Crystal record: AlHf2NbO8 (I-4m2)

The starting structure is that of ZrSiO4 (I4_1/amd), with Si replaced by equal parts of Al and Nb and Zr replaced by Hf in one ordered arrangement.

The geometry is from HSE06 (VASP, 520 eV cutoff) under symmetry constraints. Values from r2SCAN (VASP) and the machine-learned potential SevenNet-l3i5 follow a separate relaxation.

Computing times, on virtual CPUs of a shared AMD EPYC server
Method | k-points | One run
HSE06 (VASP) | 2×2×2 | 7.6 min on 2 CPUs
r2SCAN (VASP) | 6×6×6 | 6.2 min on 1 CPU
SCAN (VASP) | 6×6×6 | 8.8 min on 1 CPU
HLE17 (VASP) | 6×6×6 | 22 min on 1 CPU
DD-RSH-CAM (VASP) | 3×3×3 | 5 min on 16 CPUs
HSE06+BSE (VASP) | 5×5×5 | 17 min on 16 CPUs
SevenNet-l3i5 | n/a | under 1 s on 1 CPU
One run is the wall time to compute the 12-atom cell from scratch, at fixed geometry with those k-points, plus any analysis of its bands, orbitals and charges, which differs between methods. One run of DD-RSH-CAM (VASP) leaves out the run for its permittivity. Semilocal runs correct the energies, forces and stresses of HSE06 (VASP) for a coarse k-mesh, and a single run's time leaves them out. The time of a method with +BSE in its name includes its semilocal bands and screening, but not the run whose gap it borrows.

A machine-learned potential finds that this structure, once disturbed, distorts and gains at least 11 meV per atom. Optical values are for the mean permittivity over polarisations, from direct transitions, broadened by 0.1 eV or more, and lack excitons, local fields and phonons. They have a k-mesh of their own (10×10×10), which can leave them a few per cent off. For HSE06 they come from its own bands, often on a coarser mesh. The onset of absorption is not the band gap. In tests on known crystals, it was typically 23% too low in PBEsol and 8% too low in r2SCAN, but 9% too high with the hybrid HSE06. The HSE06 k-mesh is coarse, which can put its gap about 0.1 eV off.

The crystal is tetragonal (I-4m2). Its primitive cell in fractional coordinates:
a, b, c = 5.711, 5.711, 5.711 Å; α, β, γ = 108.15°, 108.15°, 112.14°
O 0.1185 0.3098 0.8088
O 0.0545 0.7502 0.6958
O 0.0545 0.3587 0.3042
O 0.501 0.3098 0.1912
O 0.6902 0.499 0.8088
O 0.6413 0.9455 0.6958
O 0.2498 0.9455 0.3042
O 0.6902 0.8815 0.1912
Al 0.5 0.5 0
Nb 0.25 0.75 0.5
Hf 0 0 0
Hf 0.75 0.25 0.5

Band gap (eV): HSE06 gives 4.16, r2SCAN gives 2.92
Formation energy (eV/atom): HSE06 gives −3.193, r2SCAN gives −3.348, SevenNet-l3i5 gives −2.988
Volume per atom (Å³): HSE06 gives 11.93, r2SCAN gives 11.98, SevenNet-l3i5 gives 12.34
Onset of strong absorption (10 per μm), in eV: HSE06 gives 5.68, r2SCAN gives 4.47

In HSE06 the gap is direct; the valence edge is mainly O p; the conduction edge is mainly Nb d and Hf d. The hybrid DD-RSH-CAM in the program VASP disagrees on the band gap, giving 5.30 eV. Excitons were added by the Bethe-Salpeter equation (HSE06+BSE, in VASP), on PBEsol bands moved rigidly to the gap of HSE06. The equation's k-mesh and limited bands can put its refractive index 5% off, or 10% near the absorption edge. HSE06's gap is often 1 to 3 eV too narrow in a wide-gap crystal, and about 1 eV in a thin film, which puts the excitons too low by as much, and an index up to 15% too high. In HSE06+BSE, the mean refractive index at 589 nm is 2.17.

At 0 K, SevenNet-l3i5 finds it unstable against strain.